Relaxed structures: NbAu2

In NbAu2, one Nb atom in 9 was replaced by Na or Sn. All runs used one cell of 27 atoms, in which the atoms and the lattice relaxed.

NbAu2 (P6/mmm), relaxed in HSE03:
{"group": "P6/mmm", "cell": {"a": 4.659, "c": 2.735}, "sites": [["Au", "2d", "1/3", "2/3", 0.5], ["Nb", "1a", 0, 0, 0]]}

Na substituting for Nb in NbAu2 (P6/mmm), 1 in 9, relaxed in r2SCAN:
{"group": "P6/mmm", "cell": {"a": 8.091, "c": 8.267}, "sites": [["Au", "6k", 0, 0.3342, 0.5], ["Au", "12n", 0, 0.3338, 0.1671], ["Na", "1a", 0, 0, 0], ["Nb", "2c", "1/3", "2/3", 0], ["Nb", "2e", 0, 0, 0.3504], ["Nb", "4h", "1/3", "2/3", 0.3297]]}

Na substituting for Nb in NbAu2 (P6/mmm), 1 in 9, relaxed in PBEsol:
{"group": "P6/mmm", "cell": {"a": 8.021, "c": 8.218}, "sites": [["Au", "6k", 0, 0.334, 0.5], ["Au", "12n", 0, 0.334, 0.1671], ["Na", "1a", 0, 0, 0], ["Nb", "2c", "1/3", "2/3", 0], ["Nb", "2e", 0, 0, 0.3484], ["Nb", "4h", "1/3", "2/3", 0.3306]]}

Na substituting for Nb in NbAu2 (P6/mmm), 1 in 9, relaxed in HSE06:
{"group": "P6/mmm", "cell": {"a": 8.097, "c": 8.22}, "sites": [["Au", "6k", 0, 0.3344, 0.5], ["Au", "12n", 0, 0.334, 0.1671], ["Na", "1a", 0, 0, 0], ["Nb", "2c", "1/3", "2/3", 0], ["Nb", "2e", 0, 0, 0.3531], ["Nb", "4h", "1/3", "2/3", 0.3294]]}

Sn substituting for Nb in NbAu2 (P6/mmm), 1 in 9, relaxed in r2SCAN:
{"group": "P6/mmm", "cell": {"a": 8.122, "c": 8.269}, "sites": [["Au", "6k", 0, 0.3337, 0.5], ["Au", "12n", 0, 0.3355, 0.1687], ["Nb", "2c", "1/3", "2/3", 0], ["Nb", "2e", 0, 0, 0.3443], ["Nb", "4h", "1/3", "2/3", 0.3313], ["Sn", "1a", 0, 0, 0]]}

Sn substituting for Nb in NbAu2 (P6/mmm), 1 in 9, relaxed in PBEsol:
{"group": "P6/mmm", "cell": {"a": 8.051, "c": 8.222}, "sites": [["Au", "6k", 0, 0.3337, 0.5], ["Au", "12n", 0, 0.3355, 0.1686], ["Nb", "2c", "1/3", "2/3", 0], ["Nb", "2e", 0, 0, 0.3433], ["Nb", "4h", "1/3", "2/3", 0.3316], ["Sn", "1a", 0, 0, 0]]}

Sn substituting for Nb in NbAu2 (P6/mmm), 1 in 9, relaxed in HSE06:
{"group": "P6/mmm", "cell": {"a": 8.117, "c": 8.226}, "sites": [["Au", "6k", 0, 0.3338, 0.5], ["Au", "12n", 0, 0.3355, 0.1687], ["Nb", "2c", "1/3", "2/3", 0], ["Nb", "2e", 0, 0, 0.345], ["Nb", "4h", "1/3", "2/3", 0.3307], ["Sn", "1a", 0, 0, 0]]}

Sn substituting for Nb in NbAu2 (P6/mmm), 1 in 9, relaxed in HSE03:
{"group": "P6/mmm", "cell": {"a": 8.124, "c": 8.237}, "sites": [["Au", "6k", 0, 0.3338, 0.5], ["Au", "12n", 0, 0.3355, 0.1687], ["Nb", "2c", "1/3", "2/3", 0], ["Nb", "2e", 0, 0, 0.3462], ["Nb", "4h", "1/3", "2/3", 0.3307], ["Sn", "1a", 0, 0, 0]]}
